IrAgCuIn (Pmmm)

IrAgCuIn was built from PtAgCuAl (Pmmm; itself made from Pt2CuAl by substitution) by replacing Al by In, then replacing Pt by Ir.

How was it computed?
GPAW relaxed the cell in PBEsol, with GPAW's PBE PAW data sets, plane waves to 600 eV, Gaussian smearing of 0.1 eV. That geometry also served for LAK (VASP). A copy was also relaxed with the machine-learned potential SevenNet-0.

Computing times, on virtual CPUs of a shared Intel Xeon server
Method | k-points | One run
PBEsol (GPAW) | 10×10×10 | 94 s on 4 CPUs
LAK (VASP) | 10×10×10 | not given
SevenNet-0 | n/a | under 1 s on 1 CPU
One run is the wall time to compute the 4-atom cell from scratch, at fixed geometry with those k-points, plus any analysis of its bands, orbitals and charges, which differs between methods.

The Fermi velocity is from interpolated bands, which at times puts it 10 to 20% too low. The density of states is a broadened average over interpolated bands, and can be 20% or more from the value at the Fermi level itself.

What does the calculation predict?
Property | Method and value
Formation energy (eV/atom) | PBEsol gives 0.042, SevenNet-0 gives 0.079
Volume per atom (Å³) | PBEsol gives 15.36, SevenNet-0 gives 16.24
Bulk modulus (GPa) | SevenNet-0 gives 134
Density of states at E_F (states/eV per atom) | PBEsol gives 0.27, LAK gives 0.25
Highest phonon at Γ (cm⁻¹) | SevenNet-0 gives 184
Mean Fermi velocity (10⁵ m/s) | PBEsol gives 6.8, LAK gives 7.6

It has no band gap in PBEsol.

What is known of its stability?
At 0 K, local-orbital vdW-DF-cx in the program SIESTA finds no imaginary vibration at the zone centre, though SevenNet-0 finds it unstable, with imaginary vibration in a supercell of 32 atoms (down to 28i cm⁻¹). In PBEsol it is unstable against its elements.

Where are the atoms?
data_IrAgCuIn
_symmetry_space_group_name_H-M 'Pmmm'
_symmetry_Int_Tables_number 47
_cell_length_a 3.821
_cell_length_b 3.908
_cell_length_c 4.115
_cell_angle_alpha 90
_cell_angle_beta 90
_cell_angle_gamma 90
loop_
_atom_site_label
_atom_site_fract_x
_atom_site_fract_y
_atom_site_fract_z
In1 0 0 0
Cu1 0 0.5 0.5
Ag1 0.5 0 0.5
Ir1 0.5 0.5 0